Crystal record: CoPd2Ni5 (R3m)

The starting structure is that of Ni (Fm-3m), with 1/8 of the Ni replaced by Co and 1/4 of the Ni replaced by Pd in one ordered arrangement.

How was it computed?
Structure relaxed by PBEsol in our DFT code. Also run on that structure: r2SCAN (VASP) and mTASK (VASP). Relaxed separately: the machine-learned potential MACE-MPA-0.

Computing times, on virtual CPUs of a shared AMD EPYC server
Method | k-points | One run
PBEsol (our DFT code) | 17×17×17 | 4.6 min on 4 CPUs
r2SCAN (VASP) | 17×17×17 | not given
mTASK (VASP) | 17×17×17 | not given
MACE-MPA-0 | n/a | under 1 s on 1 CPU
PBEsol+DMFT (w2dynamics) | 16×16×16 | not given
One run is the wall time to compute the 8-atom cell from scratch, at fixed geometry with those k-points, plus any analysis of its bands, orbitals and charges, which differs between methods. DMFT's k-points and times are for primitive cells, which can have fewer atoms, and one run covers its bands and all the iterations of its loop.

mTASK is a more strongly nonlocal form of the meta-GGA TASK, made for the gaps of low-dimensional materials. The density of states is a broadened average over interpolated bands, and can be 20% or more from the value at the Fermi level itself. Bulk CoPd2Ni5 was computed with parallel spins. At its relaxed geometry under PBEsol, one antiparallel start ends within 15 meV per magnetic atom, so the true order is left open.

Where are the atoms?
data_CoPd2Ni5
_symmetry_space_group_name_H-M 'R3m'
_symmetry_Int_Tables_number 160
_cell_length_a 2.563
_cell_length_b 2.563
_cell_length_c 49.1
_cell_angle_alpha 90
_cell_angle_beta 90
_cell_angle_gamma 120
loop_
_atom_site_label
_atom_site_fract_x
_atom_site_fract_y
_atom_site_fract_z
Co1 0 0 0.4977
Ni1 0 0 0.9976
Ni2 0 0 0.7521
Ni3 0 0 0.1252
Ni4 0 0 0.2524
Ni5 0 0 0.6251
Pd1 0 0 0.3748
Pd2 0 0 0.875

What is known of its stability?
At 0 K, MACE-MPA-0 finds no imaginary vibration at the zone centre. In PBEsol it is unstable against its elements.

What does the calculation predict?
Property | Method and value
Formation energy (eV/atom) | PBEsol gives 0.082, MACE-MPA-0 gives 0.080
Bulk modulus (GPa) | MACE-MPA-0 gives 200
Density of states within 0.4 eV of E_F (states/eV per atom) | PBEsol gives 1.40, r2SCAN gives 1.13, mTASK gives 1.05